Relaxed structures: Ni2Au

Films of Ni2Au with (100) faces were cut to different thicknesses. Each has the bulk's composition, and bare surfaces. Indices refer to the conventional cell of the ordered crystal (C2/m). On the cubic axes of the simpler crystal in which Ni and Au aren't told apart, (100) is of the type {111}. The in-plane lattice was held at the bulk's, and all atoms relaxed.

The (100) surface of Ni2Au (C2/m), 6.5 Å film, spin-polarized, relaxed in PBE (Quantum ESPRESSO):
6
Lattice="2.7337 0 0 0 4.5152 0 0 0 17.2383" pbc="T T F"
Au 1.367 2.822 6.421
Ni 0 0.562 6.675
Ni 0 2.155 8.619
Ni 1.367 4.412 8.619
Ni 0 3.748 10.564
Au 1.367 1.488 10.817

The (100) surface of Ni2Au (C2/m), 13.1 Å film, spin-polarized, relaxed in PBE (Quantum ESPRESSO):
12
Lattice="2.7337 0 0 0 4.5152 0 0 0 23.7763" pbc="T T F"
Au 1.367 2.755 6.4
Ni 0 0.493 6.729
Ni 0 2.124 8.596
Ni 1.367 4.293 8.664
Au 1.367 1.419 10.717
Ni 0 3.646 10.728
Ni 1.367 2.818 13.048
Au 0 0.53 13.06
Ni 0 2.171 15.112
Ni 1.367 4.34 15.18
Ni 1.367 1.456 17.047
Au 0 3.709 17.376

The (100) surface of Ni2Au (C2/m), 19.6 Å film, spin-polarized, relaxed in PBE (Quantum ESPRESSO):
18
Lattice="2.7337 0 0 0 4.5152 0 0 0 30.3143" pbc="T T F"
Au 1.367 2.746 6.404
Ni 0 0.483 6.73
Ni 0 2.112 8.597
Ni 1.367 4.287 8.666
Au 1.367 1.413 10.723
Ni 0 3.637 10.715
Au 0 0.483 13.043
Ni 1.367 2.767 13.096
Ni 0 2.052 15.157
Ni 1.367 4.309 15.157
Ni 1.367 1.336 17.218
Au 0 3.621 17.271
Ni 0 0.467 19.599
Au 1.367 2.69 19.592
Ni 1.367 4.332 21.649
Ni 0 1.992 21.717
Ni 0 3.621 23.584
Au 1.367 1.358 23.91
